Computed properties of LaAgZn2Si (Imm2)

This crystal was built from LaAuZn2Si (Imm2) by replacing Au by Ag.

Method
r2SCAN: meta-GGA DFT (VASP), gave the structure
PBEsol: plane-wave DFT (GPAW), relaxed for itself
PET-OMAD-S: machine-learned potential, relaxed for itself

Computing times, on virtual CPUs of a shared Intel Xeon server
Method | k-points | One run
r2SCAN (VASP) | 9×9×9 | not given
r2SCAN (GPAW) | 9×9×9 | 11 min on 8 CPUs
PBEsol (GPAW) | 9×9×9 | 6.8 min on 4 CPUs
mBEEF (VASP) | 9×9×9 | not given
PET-OMAD-S | n/a | under 1 s on 1 CPU
One run is the wall time to compute the 5-atom cell from scratch, at fixed geometry with those k-points, plus any analysis of its bands, orbitals and charges, which differs between methods.

The density of states is a broadened average over interpolated bands, and can be 20% or more from the value at the Fermi level itself.

Properties
Method | Formation energy (eV/atom) | Volume per atom (Å³) | Bulk modulus (GPa) | Density of states at E_F (states/eV per atom)
r2SCAN | −0.454 | 19.56 | n/a | 0.35
PBEsol | −0.442 | 18.96 | n/a | 0.37
PET-OMAD-S | −0.433 | 18.85 | 85 | n/a

It has no band gap in r2SCAN.

Stability
At 0 K, PET-OMAD-S finds no imaginary vibration in a supercell of 40 atoms.

Structure
The crystal is orthorhombic (Imm2). Its primitive cell in JSON:
{"lattice_angstrom": [[4.2301, 0.0, 0.0], [0.0, 4.3226, 0.0], [-2.1151, -2.1613, 5.3475]], "species": ["Si", "Zn", "Zn", "La", "Ag"], "fractional": [[0.612, 0.612, 0.224], [0.385, 0.385, 0.77], [0.2492, 0.7492, 0.4984], [0.0006, 0.0006, 0.0012], [0.7425, 0.2425, 0.4851]]}